Relaxed structures: Al3V3C4O4

One point defect at a time was put into Al3V3C4O4: C vacancy (site 2 of 4); O vacancy (next to 3 V); V vacancy (next to 2 C and 3 O). The perfect cell has 28 atoms. Its lattice was held, and the atoms relaxed.

A neutral C vacancy (site 2 of 4) in Al3V3C4O4 (Pm), 28-atom cell, spin-polarized, relaxed in PBE:
27
Lattice="0 -6.5238 0 8.1967 0 0.1539 -3.9646 3.2619 6.4312" pbc="T T T"
O 5.484 0 0.164
O 5.545 -3.262 0.28
V 4.752 -4.903 0.698
V 4.752 -1.621 0.698
Al 2.207 -4.903 1.903
Al 2.207 -1.621 1.903
O 6.784 -4.91 2.032
O 6.784 -1.614 2.032
O 3.978 -4.983 2.416
O 3.978 -1.54 2.416
Al -0.874 0 2.36
Al -1.231 -3.262 2.61
C 1.268 0 2.717
C 1.438 -3.262 2.875
C 0.43 -3.262 3.862
C 0.42 0 3.854
Al 4.81 -1.522 4.053
Al 4.81 1.522 4.053
C -2.512 -3.262 4.161
V 2.219 -3.262 4.762
O 3.151 -1.624 4.908
V 2.114 0 4.868
O 3.151 1.624 4.908
V -0.993 -3.262 5.265
V -0.746 0 5.385
C -1.118 -1.629 6.406
C -1.118 1.629 6.406

A neutral O vacancy (next to 3 V) in Al3V3C4O4 (Pm), 28-atom cell, spin-polarized, relaxed in PBE:
27
Lattice="0 -6.5238 0 8.1967 0 0.1539 -3.9646 3.2619 6.4312" pbc="T T T"
O 5.493 -3.262 0.183
V 4.839 -4.934 0.7
V 4.839 -1.59 0.7
Al 2.289 -4.902 1.874
O 6.758 -4.921 1.946
Al 2.289 -1.622 1.874
O 6.758 -1.603 1.946
O 4.028 -4.972 2.418
O 4.028 -1.551 2.418
Al -1.309 -3.262 2.582
Al -1.294 0 2.617
C 1.46 0 2.834
C 1.505 -3.262 2.861
C 0.428 -3.262 3.741
C 0.431 0 3.775
Al 4.751 -1.639 4.105
Al 4.751 1.639 4.105
C -2.454 -3.262 4.207
C -2.466 0 4.271
V 2.087 -3.262 4.834
V 2.154 0 4.76
O 3.05 -1.668 4.948
O 3.05 1.668 4.948
V -0.846 -3.262 5.264
V -0.886 0 5.278
C -0.987 -1.64 6.402
C -0.987 1.64 6.402

A neutral V vacancy (next to 2 C and 3 O) in Al3V3C4O4 (Pm), 28-atom cell, spin-polarized, relaxed in PBE:
27
Lattice="0 -6.5238 0 8.1967 0 0.1539 -3.9646 3.2619 6.4312" pbc="T T T"
O 5.283 -3.262 0.129
O 5.468 0 0.182
V 4.785 -4.866 0.737
V 4.785 -1.658 0.737
Al 2.238 -4.873 1.9
Al 2.238 -1.651 1.9
O 6.786 -4.873 1.96
O 6.786 -1.651 1.96
O 3.988 -4.952 2.435
O 3.988 -1.571 2.435
Al -1.231 0 2.513
Al -1.209 -3.262 2.6
C 1.267 0 2.715
C 1.483 -3.262 2.897
C 0.45 -3.262 3.847
C 0.508 0 3.753
Al 4.778 -1.621 4.116
Al 4.778 1.621 4.116
C -2.406 -3.262 4.204
C -2.366 0 4.204
V 2.254 -3.262 4.784
O 3.165 -1.819 4.925
O 3.165 1.819 4.925
V -0.91 -3.262 5.266
V -0.873 0 5.315
C -1.062 -1.617 6.431
C -1.062 1.617 6.431
